Tetragonal LaSc2RhZn2 from first principles

This crystal was derived from Y3RhZn2 (P4/mmm) by replacing Y by Sc, then replacing 33.3% of the Sc by La in an ordered pattern.

How was it computed?
We optimised the atoms and lattice with plane-wave r2SCAN, keeping the symmetry. For comparison we relaxed it with the hybrid HISS+SOC and PBEsol.

Computing times, on virtual CPUs of a shared AMD EPYC server
Method | k-points | One run
r2SCAN | 6×6×6 | 2 min on 1 CPU
PBEsol | 6×6×6 | 78 s on 1 CPU
HISS+SOC | 6×6×6 | 8.1 min on 16 CPUs
PBEsol+DMFT (w2dynamics) | 8×8×8 | not given
One run is the wall time to compute the 12-atom cell from scratch, at fixed geometry with those k-points, plus any analysis of its bands, orbitals and charges, which differs between methods. DMFT's k-points and times are for primitive cells, which can have fewer atoms, and one run covers its bands and all the iterations of its loop.

HISS+SOC tends to make a metal's bands too wide and its moments too large, so a GGA is often nearer to measurement. HISS is a doubly range-separated hybrid on PBE, with exact exchange only at middle range. The density of states is a broadened average over interpolated bands, and can be 20% or more from the value at the Fermi level itself.

Where are the atoms?
The crystal is tetragonal (I4mm). Its primitive cell in fractional coordinates:
a, b, c = 4.823, 4.823, 11.088 Å; α, β, γ = 102.56°, 102.56°, 90°
Zn 0.0959 0.5959 0.1919
Zn 0.5959 0.0959 0.1919
Zn 0.4161 0.9161 0.8323
Zn 0.9161 0.4161 0.8323
La 0.9998 0.9998 0.9996
La 0.3296 0.3296 0.6593
Sc 0.511 0.511 0.0219
Sc 0.1743 0.1743 0.3485
Sc 0.6688 0.6688 0.3376
Sc 0.8146 0.8146 0.6293
Rh 0.2389 0.7389 0.4777
Rh 0.7389 0.2389 0.4777

What does the calculation predict?
Property | r2SCAN | HISS+SOC | PBEsol
Formation energy (eV/atom) | −0.511 | n/a | −0.457
Volume per atom (Å³) | 20.45 | 20.68 | 19.79
Bulk modulus (GPa) | n/a | n/a | 81
Density of states within 0.4 eV of E_F (states/eV per atom) | 0.74 | 0.54 | 0.83

It has no band gap in r2SCAN, and the states at the Fermi level are mainly Sc d and La d. It has none in HISS+SOC either. Dynamical mean-field theory (PBEsol+DMFT in w2dynamics; U = 4.5 eV and J = 0.67 eV on Rh d; no 4f states) describes the paramagnet at 600 K. Such results depend on U and J. The paramagnet is a Fermi liquid. It has a mass enhancement of 1.0 and no large unscreened d moment.

What is known of its stability?
At 0 K, r2SCAN finds no imaginary vibration at the zone centre, though the machine-learned potential PET-MAD-S 1.6 finds it unstable against strain.